Relaxed structures from a DFT study of P on O's site in ZnO (P63mc)

They can include metastable forms and reference structures, such as a clean host or a free molecule. Learned potentials proposed many of the starting structures, and made any amorphous part.

A periodic cell (O35PZn36, charge +1, net moment 2 μB), relaxed in HSE06:
72
Lattice="9.7064 0 0 4.8532 8.406 0 0 0 10.4233" pbc="T T T"
Zn 4.857 4.674 0.005
P 9.706 1.887 1.901
O 3.259 1.877 1.959
O 6.447 1.885 1.964
O 4.835 4.671 1.981
O 8.059 4.714 1.973
O 11.304 4.685 1.987
O 6.496 7.415 1.958
O 9.716 7.489 1.984
O 12.926 7.465 1.98
Zn 4.854 0.94 2.601
Zn 3.22 3.75 2.603
Zn 6.46 3.761 2.602
Zn 4.853 6.532 2.595
Zn 8.116 6.539 2.616
Zn 11.312 6.53 2.611
Zn 1.888 0.753 2.694
Zn 7.798 0.789 2.767
Zn 9.659 3.974 2.782
O 1.635 0.934 4.604
O 4.858 0.944 4.567
O 3.234 3.755 4.574
O 6.47 3.755 4.576
O 4.853 6.544 4.566
O 8.099 6.561 4.583
O 11.328 6.559 4.579
O 8.06 0.93 4.663
O 9.704 3.812 4.715
Zn 3.267 1.907 5.214
Zn 6.434 1.916 5.245
Zn 9.707 1.901 5.189
Zn 4.852 4.681 5.216
Zn 6.464 7.444 5.218
Zn 12.955 7.438 5.245
Zn 9.716 7.488 5.23
Zn 8.042 4.714 5.263
Zn 11.368 4.711 5.258
O 3.269 1.889 7.168
O 6.452 1.89 7.197
O 9.716 1.862 7.185
O 4.853 4.673 7.189
O 8.068 4.682 7.219
O 11.347 4.685 7.217
O 6.474 7.436 7.171
O 12.945 7.445 7.199
O 9.714 7.477 7.198
Zn 1.668 0.907 7.693
Zn 8.059 0.918 7.721
Zn 9.708 3.764 7.743
Zn 4.855 0.932 7.832
Zn 3.247 3.742 7.836
Zn 6.457 3.748 7.844
Zn 4.858 6.528 7.835
Zn 8.1 6.546 7.836
Zn 11.32 6.544 7.85
O 1.713 0.878 9.662
O 8.065 0.91 9.706
O 9.716 3.724 9.741
O 4.874 0.932 9.804
O 3.236 3.736 9.812
O 6.477 3.741 9.817
O 4.861 6.543 9.81
O 8.116 6.525 9.804
O 11.332 6.53 9.822
Zn 9.761 1.797 9.994
Zn 3.25 1.865 10.386
Zn 6.493 1.871 10.392
Zn 8.11 4.659 10.415
Zn 11.317 4.659 10.419
Zn 6.494 7.461 10.396
Zn 9.718 7.474 10.421
Zn 12.949 7.478 10.407

A periodic cell (O35PZn36, charge -1), relaxed in HSE06:
72
Lattice="9.7064 0 0 4.8532 8.406 0 0 0 10.4233" pbc="T T T"
Zn 3.208 1.855 0.003
Zn 6.512 1.854 0.005
Zn 4.862 4.679 0.034
Zn 8.129 4.656 0.003
Zn 11.298 4.656 0.002
Zn 6.477 7.522 0.006
Zn 9.712 7.477 0.009
Zn 12.948 7.52 0.005
P 9.703 1.853 1.946
O 3.316 1.867 1.972
O 6.391 1.864 1.973
O 4.859 4.674 1.999
O 8.062 4.734 1.973
O 11.361 4.734 1.971
O 6.519 7.409 1.974
O 12.896 7.401 1.973
O 9.707 7.471 1.99
Zn 4.852 0.914 2.63
Zn 3.223 3.728 2.578
Zn 6.493 3.725 2.578
Zn 8.106 6.542 2.63
Zn 11.306 6.541 2.631
Zn 4.856 6.566 2.578
Zn 1.789 0.842 2.703
Zn 7.916 0.833 2.699
Zn 9.713 3.915 2.694
O 4.858 0.924 4.603
O 3.251 3.745 4.571
O 6.468 3.744 4.572
O 4.858 6.534 4.571
O 8.105 6.546 4.604
O 11.316 6.546 4.604
O 1.696 0.897 4.698
O 8.02 0.895 4.695
O 9.713 3.817 4.691
Zn 9.71 1.867 5.044
Zn 3.277 1.901 5.232
Zn 6.442 1.9 5.23
Zn 4.86 4.676 5.207
Zn 8.057 4.687 5.229
Zn 11.37 4.687 5.23
Zn 6.471 7.433 5.23
Zn 12.953 7.431 5.231
Zn 9.711 7.476 5.248
O 9.707 1.868 7.087
O 3.272 1.896 7.193
O 6.437 1.895 7.192
O 4.855 4.673 7.191
O 8.051 4.688 7.191
O 11.365 4.688 7.192
O 6.468 7.432 7.192
O 12.946 7.43 7.193
O 9.707 7.474 7.219
Zn 1.627 0.931 7.682
Zn 8.079 0.929 7.682
Zn 9.707 3.746 7.68
Zn 4.854 0.936 7.857
Zn 3.247 3.744 7.856
Zn 6.463 3.743 7.855
Zn 4.854 6.53 7.856
Zn 8.088 6.538 7.856
Zn 11.324 6.537 7.857
O 1.677 0.911 9.635
O 8.041 0.909 9.635
O 9.713 3.804 9.634
O 4.859 0.938 9.817
O 3.242 3.741 9.823
O 6.478 3.74 9.823
O 4.859 6.548 9.823
O 8.094 6.544 9.815
O 11.329 6.543 9.816
Zn 9.713 1.879 10.147

A periodic cell (O35PZn36, net moment 1 μB), relaxed in HSE06:
72
Lattice="9.7064 0 0 4.8532 8.406 0 0 0 10.4233" pbc="T T T"
Zn 4.855 4.673 0.016
Zn 9.716 7.48 0
P 9.717 1.867 1.913
O 3.241 1.844 1.981
O 6.455 1.861 1.977
O 4.83 4.651 1.988
O 8.04 4.742 1.962
O 11.316 4.696 1.976
O 6.51 7.385 1.962
O 12.925 7.445 1.974
O 9.725 7.487 1.985
Zn 4.845 0.938 2.605
Zn 3.206 3.721 2.592
Zn 6.473 3.746 2.585
Zn 4.861 6.529 2.584
Zn 11.318 6.529 2.608
Zn 8.123 6.552 2.623
Zn 1.774 0.758 2.731
Zn 9.647 3.945 2.716
Zn 7.856 0.786 2.777
O 4.871 0.938 4.575
O 3.245 3.743 4.57
O 6.471 3.748 4.567
O 4.862 6.534 4.567
O 8.114 6.555 4.592
O 11.333 6.556 4.579
O 1.683 0.901 4.685
O 8.05 0.912 4.694
O 9.711 3.811 4.68
Zn 9.728 1.884 5.121
Zn 3.282 1.897 5.23
Zn 6.442 1.911 5.245
Zn 4.856 4.673 5.212
Zn 8.054 4.699 5.234
Zn 11.369 4.699 5.227
Zn 6.476 7.426 5.239
Zn 12.963 7.426 5.246
Zn 9.724 7.486 5.235
O 9.714 1.873 7.129
O 3.275 1.892 7.188
O 6.447 1.895 7.198
O 4.855 4.672 7.19
O 8.056 4.692 7.19
O 11.364 4.694 7.187
O 6.472 7.434 7.193
O 12.952 7.44 7.199
O 9.718 7.482 7.205
Zn 1.644 0.924 7.693
Zn 8.079 0.929 7.701
Zn 9.71 3.766 7.69
Zn 3.245 3.743 7.845
Zn 6.464 3.749 7.848
Zn 4.86 6.527 7.85
Zn 8.101 6.545 7.841
Zn 4.858 0.937 7.853
Zn 11.327 6.542 7.851
O 9.711 3.806 9.646
O 1.677 0.907 9.65
O 8.053 0.915 9.664
O 4.863 0.945 9.823
O 3.234 3.736 9.82
O 6.477 3.743 9.82
O 4.86 6.542 9.821
O 8.104 6.549 9.804
O 11.336 6.545 9.819
Zn 9.723 1.882 10.088
Zn 3.214 1.856 10.41
Zn 6.507 1.865 10.405
Zn 8.12 4.67 10.409
Zn 11.302 4.662 10.411
Zn 6.484 7.502 10.41
Zn 12.955 7.507 10.406

A periodic cell (O35PZn36, charge +1), relaxed in HSE06:
72
Lattice="9.7064 0 0 4.8532 8.406 0 0 0 10.4233" pbc="T T T"
Zn 4.872 4.668 0.031
Zn 11.358 4.678 0.017
Zn 12.957 7.448 0.017
Zn 6.537 1.852 0.054
Zn 8.139 4.631 0.054
Zn 2.097 0.66 1.683
O 3.558 1.906 1.768
O 6.606 7.172 1.771
O 6.626 1.815 2.026
O 8.209 4.554 2.026
O 4.887 4.654 1.99
O 11.355 4.677 1.973
O 12.945 7.434 1.973
O 9.72 7.463 1.973
Zn 4.993 0.909 2.619
Zn 3.244 3.693 2.556
Zn 6.512 3.709 2.595
Zn 8.182 6.42 2.62
Zn 11.346 6.519 2.592
Zn 4.897 6.559 2.557
Zn 8.121 0.826 2.809
Zn 9.812 3.743 2.798
P 10.295 1.513 2.997
O 3.155 3.768 4.545
O 4.787 6.594 4.548
O 4.709 0.977 4.572
O 1.275 1.133 4.551
O 6.401 3.778 4.569
O 7.984 6.639 4.574
O 11.261 6.575 4.564
O 7.898 0.96 4.822
O 9.594 3.882 4.814
Zn 4.784 4.713 5.142
Zn 3.111 1.931 5.153
Zn 11.289 4.736 5.237
Zn 9.654 7.506 5.177
Zn 12.868 7.47 5.241
Zn 6.359 7.551 5.151
Zn 6.289 1.948 5.256
Zn 7.935 4.785 5.253
Zn 9.37 2.061 5.468
O 3.186 1.877 7.143
O 4.837 4.679 7.125
O 6.439 7.509 7.142
O 9.689 7.481 7.146
O 6.415 1.919 7.224
O 8.016 4.688 7.222
O 11.303 4.704 7.205
O 12.902 7.47 7.208
O 9.666 1.889 7.406
Zn 3.22 3.777 7.75
Zn 1.631 0.924 7.8
Zn 4.824 0.928 7.757
Zn 7.967 0.906 7.821
Zn 9.668 3.851 7.82
Zn 4.811 6.529 7.751
Zn 8.078 6.561 7.754
Zn 11.286 6.557 7.844
Zn 6.414 3.766 7.876
O 4.975 0.892 9.722
O 3.261 3.791 9.718
O 4.826 6.499 9.72
O 8.19 6.46 9.72
O 8.135 0.909 9.816
O 9.754 3.717 9.816
O 11.344 6.532 9.803
O 1.742 0.867 9.894
O 6.498 3.724 9.851
Zn 9.776 1.834 9.98
Zn 3.463 1.966 10.224
Zn 6.509 7.237 10.226
Zn 9.736 7.461 10.421

A periodic cell (O35PZn36, charge +5), relaxed in DD-RSH-CAM:
72
Lattice="9.7064 0 0 4.8532 8.406 0 0 0 10.4233" pbc="T T T"
O 1.47 0.946 0.055
P 1.248 0.871 1.651
O 6.729 1.895 1.925
O 8.047 4.703 1.919
O 11.279 4.657 1.943
O 12.95 7.483 1.938
O 4.786 4.597 1.973
O 9.694 7.511 1.962
O 6.382 7.762 1.994
O 2.517 1.616 2.199
Zn 8.094 6.529 2.438
Zn 8.34 0.908 2.539
Zn 11.35 6.53 2.54
Zn 5.379 0.8 2.61
Zn 6.449 3.743 2.566
Zn 3.138 3.751 2.62
Zn 4.748 6.456 2.596
Zn 9.662 4.04 2.696
Zn 2.891 0.393 3.76
O 7.985 6.808 4.432
O 4.712 0.981 4.455
O 8.138 0.997 4.499
O 6.45 3.793 4.519
O 4.826 6.556 4.538
O 11.286 6.582 4.498
O 3.203 3.762 4.556
O 9.664 3.795 4.586
Zn 6.527 1.952 5.138
Zn 8.021 4.757 5.143
Zn 12.905 7.508 5.124
O 1.69 0.95 5.177
Zn 9.676 1.949 5.236
Zn 4.83 4.697 5.168
Zn 11.325 4.746 5.196
Zn 9.742 7.474 5.229
Zn 6.318 7.321 5.439
Zn 3.393 2.152 5.536
O 6.417 1.901 7.075
O 4.803 4.664 7.13
O 8.024 4.743 7.085
O 11.311 4.716 7.141
O 12.891 7.468 7.079
O 9.686 7.509 7.155
Zn 1.616 0.945 7.273
O 9.655 1.914 7.38
O 6.412 7.434 7.431
O 3.26 1.924 7.462
Zn 7.958 0.886 7.677
Zn 9.659 3.894 7.693
Zn 4.923 0.922 7.844
Zn 6.429 3.766 7.752
Zn 4.694 6.484 7.79
Zn 8.14 6.536 7.811
Zn 11.301 6.566 7.794
Zn 3.191 3.871 7.874
Zn 9.579 1.934 9.627
O 8.024 0.887 9.676
O 6.436 3.751 9.737
O 9.673 3.802 9.701
O 4.862 0.943 9.84
O 3.167 3.747 9.848
O 4.756 6.494 9.774
O 11.292 6.545 9.762
O 8.102 6.554 9.806
Zn 6.411 7.332 9.948
Zn 3.268 1.896 10.065
Zn 8.048 4.655 10.348
Zn 6.51 1.908 10.36
Zn 4.825 4.638 10.416
Zn 11.26 4.704 10.386
Zn 9.721 7.479 10.391
Zn 12.885 7.473 10.382

A periodic cell (O35PZn36, charge +4, net moment 1 μB), relaxed in DD-RSH-CAM:
72
Lattice="9.7064 0 0 4.8532 8.406 0 0 0 10.4233" pbc="T T T"
Zn 11.334 4.707 0.002
O 1.495 0.997 0.176
P 1.77 0.82 1.734
O 3.122 1.58 1.886
O 6.335 1.911 1.944
O 4.805 4.688 1.923
O 7.995 4.754 1.949
O 9.767 7.44 1.93
O 6.669 7.675 1.866
O 11.287 4.616 1.979
O 12.97 7.526 1.976
Zn 4.877 0.83 2.631
Zn 7.842 0.934 2.555
Zn 3.215 3.815 2.612
Zn 6.419 3.768 2.589
Zn 9.588 3.901 2.566
Zn 4.773 6.499 2.606
Zn 11.358 6.512 2.577
Zn 8.203 6.552 2.632
Zn 10.16 1.559 3.522
O 8.226 0.999 4.536
O 3.242 3.709 4.529
O 6.47 3.744 4.542
O 11.359 6.532 4.534
O 4.89 6.553 4.523
O 4.838 0.929 4.565
O 9.709 3.629 4.567
O 8.093 6.574 4.567
O 1.443 1.039 5.111
Zn 3.274 1.899 5.23
Zn 6.446 1.896 5.157
Zn 4.859 4.671 5.181
Zn 8.057 4.699 5.16
Zn 11.337 4.667 5.169
Zn 6.472 7.429 5.234
Zn 9.753 7.456 5.199
Zn 12.968 7.474 5.165
Zn 9.382 2.089 5.758
O 6.506 1.867 7.117
O 8.104 4.646 7.123
O 4.861 4.664 7.141
O 11.338 4.668 7.131
O 9.744 7.455 7.149
O 12.957 7.468 7.124
Zn 1.636 0.924 7.277
O 3.279 1.885 7.251
O 6.48 7.427 7.256
Zn 4.902 0.901 7.735
O 9.68 1.889 7.654
Zn 8.147 6.515 7.735
Zn 6.474 3.735 7.762
Zn 3.246 3.781 7.764
Zn 4.82 6.504 7.762
Zn 11.354 6.527 7.77
Zn 7.933 0.817 7.876
Zn 9.729 3.942 7.881
O 4.868 0.894 9.726
O 6.455 3.748 9.746
O 8.14 6.541 9.722
O 11.352 6.525 9.749
O 8.008 0.903 9.842
O 3.207 3.753 9.769
O 9.696 3.821 9.844
O 4.822 6.544 9.765
Zn 9.571 1.947 9.858
Zn 6.487 7.297 10.148
Zn 3.377 1.933 10.153
Zn 6.418 1.907 10.39
Zn 4.846 4.669 10.364
Zn 8.035 4.696 10.399
Zn 9.754 7.447 10.371
Zn 12.921 7.446 10.419

A periodic cell (O35PZn36, charge +3), relaxed in DD-RSH-CAM:
72
Lattice="9.7064 0 0 4.8532 8.406 0 0 0 10.4233" pbc="T T T"
Zn 6.459 7.353 0.149
O 1.437 1.117 0.209
P 1.43 1.739 1.723
O 6.37 1.86 1.949
O 3.025 2.055 1.874
O 8.193 4.506 1.943
O 4.849 4.566 1.914
O 11.372 4.841 1.933
O 9.643 7.527 1.969
O 12.968 7.528 1.978
O 6.493 7.062 2.07
Zn 9.864 3.703 2.474
Zn 4.734 0.952 2.576
Zn 6.496 3.741 2.574
Zn 3.209 3.917 2.641
Zn 8.206 6.349 2.614
Zn 4.739 6.369 2.566
Zn 11.28 6.639 2.59
Zn 7.741 0.813 2.73
Zn 1.351 0.103 3.287
O 4.794 0.97 4.523
O 9.752 3.689 4.489
O 6.465 3.755 4.54
O 4.874 6.579 4.546
O 11.325 6.611 4.55
O 8.081 0.97 4.598
O 3.222 3.757 4.574
O 8.121 6.504 4.583
O 1.582 0.799 5.064
Zn 8.125 4.614 5.147
Zn 11.307 4.738 5.143
Zn 3.257 1.927 5.229
Zn 6.404 1.914 5.193
Zn 4.857 4.675 5.196
Zn 9.697 7.502 5.206
Zn 12.955 7.464 5.224
Zn 9.637 1.93 5.28
Zn 6.52 7.128 5.457
O 6.422 1.905 7.147
O 8.06 4.71 7.12
O 11.325 4.748 7.1
O 3.229 1.923 7.24
O 4.854 4.718 7.156
O 9.676 7.5 7.174
O 12.948 7.481 7.174
Zn 1.615 0.902 7.252
O 9.674 1.911 7.379
O 6.464 7.411 7.358
Zn 7.965 0.911 7.742
Zn 3.215 3.831 7.731
Zn 9.709 3.899 7.702
Zn 4.846 0.94 7.785
Zn 6.461 3.774 7.776
Zn 11.306 6.588 7.786
Zn 4.796 6.533 7.895
Zn 8.131 6.523 7.887
O 8.029 0.957 9.746
Zn 9.589 2 9.733
O 3.204 3.835 9.713
O 9.722 3.873 9.686
O 4.823 0.958 9.777
O 6.468 3.762 9.758
O 8.07 6.576 9.848
O 11.311 6.625 9.759
O 4.836 6.592 9.855
Zn 3.341 2.023 10.199
Zn 6.446 1.914 10.387
Zn 4.856 4.694 10.371
Zn 8.077 4.683 10.403
Zn 11.324 4.778 10.385
Zn 9.697 7.498 10.416
Zn 12.918 7.518 10.414

A periodic cell (O35PZn36, charge +2, net moment 1 μB), relaxed in DD-RSH-CAM:
72
Lattice="9.7064 0 0 4.8532 8.406 0 0 0 10.4233" pbc="T T T"
Zn 6.519 1.866 0.034
Zn 8.127 4.63 0.043
Zn 4.859 4.662 0.012
Zn 11.346 4.674 0.03
Zn 12.958 7.454 0.021
Zn 2.078 0.601 1.621
O 6.587 7.134 1.744
O 3.486 1.898 1.783
O 6.572 1.849 2.014
O 8.172 4.561 2.021
O 11.316 4.639 2.009
O 4.854 4.652 1.978
O 9.729 7.463 1.972
O 12.976 7.49 2.004
Zn 4.941 0.916 2.602
Zn 3.245 3.698 2.566
Zn 6.478 3.735 2.596
Zn 8.176 6.436 2.603
Zn 4.9 6.529 2.561
Zn 11.353 6.517 2.581
Zn 7.983 0.841 2.812
Zn 9.739 3.804 2.827
P 10.363 1.507 3.114
O 4.817 6.597 4.547
O 4.755 0.97 4.569
O 1.271 1.153 4.577
O 3.171 3.758 4.552
O 6.42 3.776 4.57
O 8.02 6.631 4.565
O 11.3 6.576 4.552
O 7.976 0.975 4.772
O 9.622 3.867 4.809
Zn 6.333 1.944 5.247
Zn 3.219 1.955 5.215
Zn 4.802 4.709 5.152
Zn 11.315 4.746 5.25
Zn 6.4 7.473 5.203
Zn 9.688 7.496 5.181
Zn 12.896 7.469 5.243
Zn 7.956 4.78 5.251
Zn 9.383 2.088 5.548
O 4.845 4.673 7.125
O 9.712 7.478 7.147
O 3.207 1.875 7.173
O 6.439 1.91 7.206
O 8.034 4.683 7.21
O 11.32 4.708 7.209
O 6.454 7.496 7.167
O 12.914 7.472 7.199
O 9.683 1.887 7.465
Zn 1.662 0.908 7.811
Zn 4.853 0.92 7.768
Zn 7.966 0.89 7.837
Zn 3.231 3.784 7.77
Zn 9.686 3.878 7.835
Zn 4.811 6.519 7.755
Zn 8.11 6.551 7.757
Zn 6.43 3.763 7.859
Zn 11.305 6.557 7.856
O 4.958 0.899 9.73
O 3.242 3.788 9.734
O 4.805 6.495 9.719
O 8.194 6.458 9.718
O 8.112 0.908 9.821
O 6.488 3.732 9.838
O 9.748 3.73 9.819
O 11.349 6.53 9.825
O 1.72 0.857 9.925
Zn 9.754 1.844 9.886
Zn 3.443 1.964 10.231
Zn 6.5 7.207 10.195
Zn 9.735 7.462 10.413

A periodic cell (O35PZn36, charge +1, net moment 2 μB), relaxed in DD-RSH-CAM:
72
Lattice="9.7064 0 0 4.8532 8.406 0 0 0 10.4233" pbc="T T T"
Zn 4.856 4.673 0.007
P 9.707 1.911 1.872
O 3.257 1.875 1.96
O 6.452 1.881 1.967
O 4.836 4.671 1.985
O 8.063 4.711 1.977
O 11.304 4.685 1.99
O 6.494 7.424 1.962
O 9.712 7.488 1.991
O 12.926 7.47 1.984
Zn 4.854 0.947 2.593
Zn 3.221 3.749 2.603
Zn 6.462 3.758 2.601
Zn 4.851 6.533 2.595
Zn 8.106 6.537 2.607
Zn 11.317 6.531 2.604
Zn 1.922 0.739 2.717
Zn 7.77 0.772 2.79
Zn 9.663 4.021 2.81
O 1.638 0.931 4.615
O 4.859 0.943 4.562
O 3.235 3.754 4.575
O 6.469 3.755 4.578
O 4.853 6.542 4.568
O 8.098 6.558 4.577
O 11.327 6.558 4.574
O 8.057 0.927 4.675
O 9.704 3.813 4.73
Zn 3.269 1.907 5.216
Zn 6.431 1.916 5.247
Zn 9.706 1.897 5.197
Zn 4.852 4.681 5.216
Zn 6.464 7.44 5.221
Zn 12.954 7.434 5.246
Zn 9.714 7.487 5.227
Zn 8.038 4.713 5.268
Zn 11.37 4.711 5.261
O 3.273 1.89 7.169
O 6.447 1.892 7.197
O 9.717 1.86 7.201
O 4.854 4.673 7.19
O 8.064 4.685 7.22
O 11.351 4.688 7.217
O 6.476 7.431 7.172
O 12.944 7.44 7.198
O 9.714 7.477 7.197
Zn 1.679 0.901 7.687
Zn 8.049 0.912 7.713
Zn 9.708 3.775 7.734
Zn 4.856 0.93 7.834
Zn 3.249 3.743 7.836
Zn 6.457 3.749 7.846
Zn 4.858 6.527 7.835
Zn 8.101 6.546 7.839
Zn 11.32 6.545 7.852
O 1.716 0.875 9.652
O 8.06 0.906 9.693
O 9.716 3.728 9.73
O 4.874 0.931 9.807
O 3.237 3.735 9.813
O 6.476 3.74 9.819
O 4.86 6.542 9.811
O 8.114 6.524 9.809
O 11.332 6.53 9.826
Zn 9.759 1.796 9.922
Zn 3.248 1.863 10.384
Zn 6.495 1.868 10.391
Zn 8.11 4.655 10.413
Zn 11.316 4.657 10.417
Zn 6.492 7.463 10.394
Zn 9.718 7.473 10.422
Zn 12.95 7.48 10.407

A periodic cell (O35PZn36, charge -1), relaxed in DD-RSH-CAM:
72
Lattice="9.7064 0 0 4.8532 8.406 0 0 0 10.4233" pbc="T T T"
Zn 3.21 1.856 0.003
Zn 6.509 1.855 0.003
Zn 4.861 4.678 0.035
Zn 8.127 4.657 0.002
Zn 11.299 4.657 0.001
Zn 6.477 7.519 0.005
Zn 9.711 7.476 0.009
Zn 12.947 7.517 0.004
P 9.704 1.853 1.945
O 3.318 1.865 1.974
O 6.391 1.863 1.975
O 4.859 4.674 2.001
O 8.063 4.736 1.974
O 11.36 4.736 1.973
O 6.521 7.41 1.976
O 12.895 7.402 1.975
O 9.708 7.471 1.993
Zn 4.854 0.917 2.626
Zn 3.223 3.728 2.578
Zn 6.494 3.726 2.578
Zn 8.105 6.541 2.626
Zn 11.309 6.54 2.626
Zn 4.856 6.566 2.577
Zn 1.802 0.835 2.709
Zn 7.906 0.827 2.706
Zn 9.713 3.929 2.7
O 4.857 0.924 4.601
O 3.249 3.745 4.573
O 6.468 3.743 4.574
O 4.857 6.533 4.574
O 8.104 6.546 4.602
O 11.316 6.545 4.602
O 1.698 0.895 4.703
O 8.017 0.893 4.701
O 9.712 3.82 4.696
Zn 9.71 1.867 5.05
Zn 3.277 1.9 5.235
Zn 6.44 1.898 5.232
Zn 4.859 4.675 5.206
Zn 8.056 4.688 5.23
Zn 11.369 4.688 5.232
Zn 6.471 7.432 5.232
Zn 12.951 7.431 5.232
Zn 9.711 7.475 5.247
O 9.707 1.869 7.096
O 3.274 1.896 7.195
O 6.436 1.896 7.193
O 4.856 4.674 7.192
O 8.052 4.689 7.191
O 11.366 4.689 7.193
O 6.469 7.431 7.193
O 12.947 7.43 7.193
O 9.708 7.474 7.218
Zn 1.631 0.929 7.68
Zn 8.075 0.927 7.681
Zn 9.708 3.751 7.679
Zn 4.854 0.936 7.855
Zn 3.247 3.744 7.852
Zn 6.464 3.743 7.851
Zn 4.854 6.53 7.853
Zn 8.089 6.539 7.853
Zn 11.325 6.538 7.854
O 1.679 0.91 9.632
O 8.038 0.908 9.633
O 9.712 3.805 9.632
O 4.858 0.937 9.816
O 3.241 3.742 9.822
O 6.477 3.74 9.821
O 4.858 6.547 9.822
O 8.094 6.544 9.814
O 11.328 6.544 9.815
Zn 9.712 1.877 10.125

A periodic cell (O35PZn36, net moment 1 μB), relaxed in DD-RSH-CAM:
72
Lattice="9.7064 0 0 4.8532 8.406 0 0 0 10.4233" pbc="T T T"
Zn 4.854 4.672 0.017
Zn 9.715 7.479 0.002
P 9.729 1.878 1.893
O 3.244 1.844 1.983
O 6.455 1.858 1.981
O 4.832 4.652 1.991
O 8.042 4.74 1.965
O 11.318 4.699 1.979
O 6.509 7.389 1.966
O 12.923 7.446 1.978
O 9.722 7.484 1.99
Zn 4.846 0.94 2.601
Zn 3.208 3.722 2.592
Zn 6.473 3.744 2.586
Zn 4.859 6.53 2.584
Zn 8.115 6.549 2.616
Zn 11.321 6.53 2.604
Zn 1.797 0.749 2.744
Zn 9.651 3.973 2.73
Zn 7.838 0.775 2.789
O 4.87 0.937 4.575
O 3.245 3.743 4.572
O 6.471 3.747 4.571
O 4.862 6.533 4.57
O 8.111 6.553 4.589
O 11.332 6.556 4.578
O 1.684 0.899 4.694
O 8.047 0.91 4.7
O 9.71 3.812 4.689
Zn 9.727 1.882 5.128
Zn 3.282 1.896 5.23
Zn 6.441 1.909 5.245
Zn 4.856 4.673 5.21
Zn 8.052 4.699 5.237
Zn 11.369 4.699 5.228
Zn 6.476 7.424 5.242
Zn 12.961 7.426 5.247
Zn 9.722 7.485 5.232
O 9.714 1.873 7.142
O 3.278 1.893 7.187
O 6.445 1.895 7.198
O 4.855 4.672 7.191
O 8.054 4.694 7.191
O 11.366 4.696 7.186
O 6.473 7.431 7.193
O 12.951 7.438 7.198
O 9.718 7.481 7.204
Zn 1.652 0.92 7.688
Zn 8.072 0.925 7.698
Zn 9.71 3.774 7.685
Zn 3.246 3.744 7.842
Zn 6.464 3.749 7.847
Zn 4.859 6.526 7.848
Zn 8.102 6.546 7.843
Zn 4.858 0.936 7.853
Zn 11.327 6.543 7.851
O 1.681 0.905 9.643
O 9.711 3.81 9.639
O 8.051 0.914 9.66
O 4.864 0.944 9.823
O 3.234 3.736 9.819
O 6.476 3.741 9.82
O 4.859 6.541 9.82
O 8.103 6.549 9.806
O 11.335 6.546 9.82
Zn 9.724 1.883 10.036
Zn 3.215 1.856 10.409
Zn 6.506 1.864 10.406
Zn 8.118 4.669 10.409
Zn 11.303 4.663 10.409
Zn 6.481 7.501 10.41
Zn 12.954 7.506 10.407

A periodic cell (O35PZn36, charge +1), relaxed in DD-RSH-CAM:
72
Lattice="9.7064 0 0 4.8532 8.406 0 0 0 10.4233" pbc="T T T"
Zn 4.868 4.667 0.032
Zn 11.352 4.678 0.014
Zn 12.952 7.45 0.015
Zn 6.532 1.85 0.052
Zn 8.137 4.633 0.052
Zn 2.1 0.657 1.665
O 3.557 1.908 1.757
O 6.603 7.172 1.759
O 6.619 1.82 2.028
O 8.204 4.561 2.027
O 4.884 4.654 1.993
O 11.354 4.681 1.973
O 12.945 7.437 1.974
O 9.718 7.466 1.971
Zn 4.984 0.914 2.61
Zn 3.242 3.694 2.554
Zn 6.511 3.712 2.596
Zn 8.174 6.429 2.611
Zn 11.343 6.524 2.586
Zn 4.896 6.558 2.554
Zn 8.101 0.821 2.821
Zn 9.81 3.768 2.812
P 10.307 1.507 3.04
O 3.161 3.765 4.547
O 4.793 6.59 4.549
O 4.715 0.974 4.57
O 1.279 1.131 4.58
O 6.407 3.774 4.571
O 7.988 6.637 4.57
O 11.268 6.572 4.561
O 7.904 0.955 4.838
O 9.601 3.881 4.831
Zn 4.791 4.709 5.141
Zn 3.126 1.934 5.163
Zn 11.297 4.738 5.24
Zn 6.363 7.536 5.162
Zn 9.659 7.502 5.173
Zn 12.871 7.463 5.243
Zn 6.295 1.944 5.254
Zn 7.941 4.783 5.25
Zn 9.379 2.057 5.479
O 4.84 4.677 7.125
O 9.692 7.479 7.143
O 3.191 1.877 7.151
O 6.413 1.92 7.222
O 8.015 4.691 7.219
O 11.311 4.705 7.206
O 6.44 7.504 7.151
O 12.904 7.463 7.208
O 9.669 1.889 7.426
Zn 1.639 0.92 7.795
Zn 4.832 0.925 7.758
Zn 7.963 0.9 7.808
Zn 3.225 3.779 7.754
Zn 9.672 3.859 7.808
Zn 4.811 6.523 7.755
Zn 8.085 6.558 7.755
Zn 11.288 6.557 7.844
Zn 6.419 3.765 7.874
O 4.967 0.895 9.721
O 3.257 3.793 9.721
O 4.82 6.497 9.722
O 8.183 6.463 9.719
O 8.121 0.906 9.8
O 9.749 3.727 9.801
O 11.338 6.533 9.805
O 1.732 0.87 9.897
Zn 9.76 1.841 9.923
O 6.495 3.725 9.854
Zn 3.452 1.965 10.22
Zn 6.502 7.242 10.222
Zn 9.731 7.461 10.417
